Relaxed structures: Ba2ZrTiO6

In Ba2ZrTiO6, one Ti atom in 4 was replaced by Fe, Ni or Bi. All runs used one cell of 40 atoms, in which the atoms and the lattice relaxed.

Fe substituting for Ti in Ba2ZrTiO6 (Fm-3m), 1 in 4, spin-polarized, relaxed in PBEsol (VASP):
{"group": "Pm-3m", "cell": {"a": 8.149}, "sites": [["Ba", "8g", 0.2491, 0.2491, 0.2491], ["Fe", "1a", 0, 0, 0], ["O", "6e", 0, 0, 0.2419], ["O", "6f", 0.2425, 0.5, 0.5], ["O", "12h", 0, 0.257, 0.5], ["Ti", "3c", 0, 0.5, 0.5], ["Zr", "1b", 0.5, 0.5, 0.5], ["Zr", "3d", 0, 0, 0.5]]}

Ni substituting for Ti in Ba2ZrTiO6 (Fm-3m), 1 in 4, relaxed in PBEsol (VASP):
{"group": "Pm-3m", "cell": {"a": 8.129}, "sites": [["Ba", "8g", 0.2485, 0.2485, 0.2485], ["Ni", "1a", 0, 0, 0], ["O", "6e", 0, 0, 0.239], ["O", "6f", 0.2423, 0.5, 0.5], ["O", "12h", 0, 0.2567, 0.5], ["Ti", "3c", 0, 0.5, 0.5], ["Zr", "1b", 0.5, 0.5, 0.5], ["Zr", "3d", 0, 0, 0.5]]}

Bi substituting for Ti in Ba2ZrTiO6 (Fm-3m), 1 in 4, spin-polarized, relaxed in PBEsol (VASP):
{"group": "C2", "cell": {"a": 11.715, "b": 11.706, "c": 8.26, "beta": 90.0}, "sites": [["Ba", "4c", 0.0002, 0.2478, 0.2455], ["Ba", "4c", 0.0003, 0.7562, 0.7539], ["Ba", "4c", 0.245, 0.0022, 0.2461], ["Ba", "4c", 0.2451, 0.0022, 0.7545], ["Bi", "2b", 0, 0.4998, 0.5], ["O", "4c", 0.0024, 0.9997, 0.2557], ["O", "4c", 0.016, 0.4954, 0.2407], ["O", "4c", 0.1199, 0.1197, 0.5024], ["O", "4c", 0.1211, 0.8787, 0.5024], ["O", "4c", 0.1277, 0.8721, 0.9976], ["O", "4c", 0.1277, 0.1275, 0.9976], ["O", "4c", 0.1281, 0.3689, 0.5169], ["O", "4c", 0.1284, 0.6286, 0.9888], ["O", "4c", 0.1306, 0.3694, 0.989], ["O", "4c", 0.1309, 0.6283, 0.5154], ["O", "4c", 0.2429, 0.7455, 0.2406], ["O", "4c", 0.2436, 0.2541, 0.2411], ["Ti", "2b", 0, 0.0046, 0.5], ["Ti", "4c", 0.2485, 0.2539, 0.9994], ["Zr", "2a", 0, 0.0018, 0], ["Zr", "2a", 0, 0.5052, 0], ["Zr", "4c", 0.2481, 0.7526, 0.5002]]}
